Relaxed structures: AgInO2

In AgInO2, one In atom in 7 was replaced by Ca, Y or Lu. All runs used one cell of 28 atoms, in which the atoms and the lattice relaxed.

Ca substituting for In in AgInO2 (R-3m), 1 in 7, spin-polarized, relaxed in r2SCAN:
{"group": "R-3", "cell": {"a": 8.752, "c": 18.852}, "sites": [["Ag", "3a", 0, 0, 0], ["Ag", "18f", 0.051, 0.2499, 0.6667], ["Ca", "3b", 0, 0, 0.5], ["In", "18f", 0.0464, 0.2374, 0.1671], ["O", "6c", 0, 0, 0.1105], ["O", "18f", 0.0465, 0.2376, 0.7758], ["O", "18f", 0.0518, 0.2548, 0.5584]]}

Ca substituting for In in AgInO2 (R-3m), 1 in 7, spin-polarized, relaxed in PBEsol:
{"group": "R-3", "cell": {"a": 8.745, "c": 18.721}, "sites": [["Ag", "3a", 0, 0, 0], ["Ag", "18f", 0.0524, 0.253, 0.6665], ["Ca", "3b", 0, 0, 0.5], ["In", "18f", 0.0465, 0.2374, 0.1674], ["O", "6c", 0, 0, 0.1102], ["O", "18f", 0.0467, 0.2382, 0.7752], ["O", "18f", 0.052, 0.2539, 0.5586]]}

Ca substituting for In in AgInO2 (R-3m), 1 in 7, spin-polarized, relaxed in r2SCAN+D3(BJ)-ATM:
{"group": "R-3", "cell": {"a": 8.72, "c": 18.832}, "sites": [["Ag", "3b", 0, 0, 0.5], ["Ag", "18f", 0.0506, 0.8016, 0.1667], ["Ca", "3a", 0, 0, 0], ["In", "18f", 0.0464, 0.809, 0.6671], ["O", "6c", 0, 0, 0.3897], ["O", "18f", 0.0464, 0.809, 0.2757], ["O", "18f", 0.0517, 0.7972, 0.0586]]}

Y substituting for In in AgInO2 (R-3m), 1 in 7, relaxed in r2SCAN:
{"group": "R-3", "cell": {"a": 8.768, "c": 18.929}, "sites": [["Ag", "3a", 0, 0, 0], ["Ag", "18f", 0.0492, 0.2461, 0.6668], ["In", "18f", 0.0449, 0.2352, 0.167], ["O", "6c", 0, 0, 0.1105], ["O", "18f", 0.0457, 0.2379, 0.7767], ["O", "18f", 0.0501, 0.2475, 0.5571], ["Y", "3b", 0, 0, 0.5]]}

Y substituting for In in AgInO2 (R-3m), 1 in 7, relaxed in PBEsol:
{"group": "R-3", "cell": {"a": 8.76, "c": 18.782}, "sites": [["Ag", "3b", 0, 0, 0.5], ["Ag", "18f", 0.0498, 0.8028, 0.1666], ["In", "18f", 0.045, 0.8097, 0.6671], ["O", "6c", 0, 0, 0.3898], ["O", "18f", 0.0458, 0.8076, 0.2762], ["O", "18f", 0.05, 0.8034, 0.0574], ["Y", "3a", 0, 0, 0]]}

Y substituting for In in AgInO2 (R-3m), 1 in 7, relaxed in r2SCAN+D3(BJ)-ATM:
{"group": "R-3", "cell": {"a": 8.739, "c": 18.906}, "sites": [["Ag", "3a", 0, 0, 0], ["Ag", "18f", 0.0491, 0.2459, 0.6668], ["In", "18f", 0.0449, 0.2352, 0.167], ["O", "6c", 0, 0, 0.1104], ["O", "18f", 0.0456, 0.2378, 0.7766], ["O", "18f", 0.0501, 0.2475, 0.5573], ["Y", "3b", 0, 0, 0.5]]}

Lu substituting for In in AgInO2 (R-3m), 1 in 7, relaxed in r2SCAN:
{"group": "R-3", "cell": {"a": 8.733, "c": 18.934}, "sites": [["Ag", "3b", 0, 0, 0.5], ["Ag", "18f", 0.0485, 0.8054, 0.1667], ["In", "18f", 0.0461, 0.8096, 0.6669], ["Lu", "3a", 0, 0, 0], ["O", "6c", 0, 0, 0.3897], ["O", "18f", 0.0464, 0.8083, 0.2767], ["O", "18f", 0.0488, 0.8062, 0.0569]]}

Lu substituting for In in AgInO2 (R-3m), 1 in 7, relaxed in PBEsol:
{"group": "R-3", "cell": {"a": 8.728, "c": 18.789}, "sites": [["Ag", "3b", 0, 0, 0.5], ["Ag", "18f", 0.049, 0.8049, 0.1665], ["In", "18f", 0.0461, 0.8096, 0.667], ["Lu", "3a", 0, 0, 0], ["O", "6c", 0, 0, 0.39], ["O", "18f", 0.0464, 0.8081, 0.2762], ["O", "18f", 0.0488, 0.8067, 0.0572]]}

Lu substituting for In in AgInO2 (R-3m), 1 in 7, relaxed in r2SCAN+D3(BJ)-ATM:
{"group": "R-3", "cell": {"a": 8.705, "c": 18.912}, "sites": [["Ag", "3a", 0, 0, 0], ["Ag", "18f", 0.0484, 0.243, 0.6667], ["In", "18f", 0.0461, 0.2364, 0.1669], ["Lu", "3b", 0, 0, 0.5], ["O", "6c", 0, 0, 0.1102], ["O", "18f", 0.0463, 0.238, 0.7766], ["O", "18f", 0.0488, 0.2426, 0.5571]]}
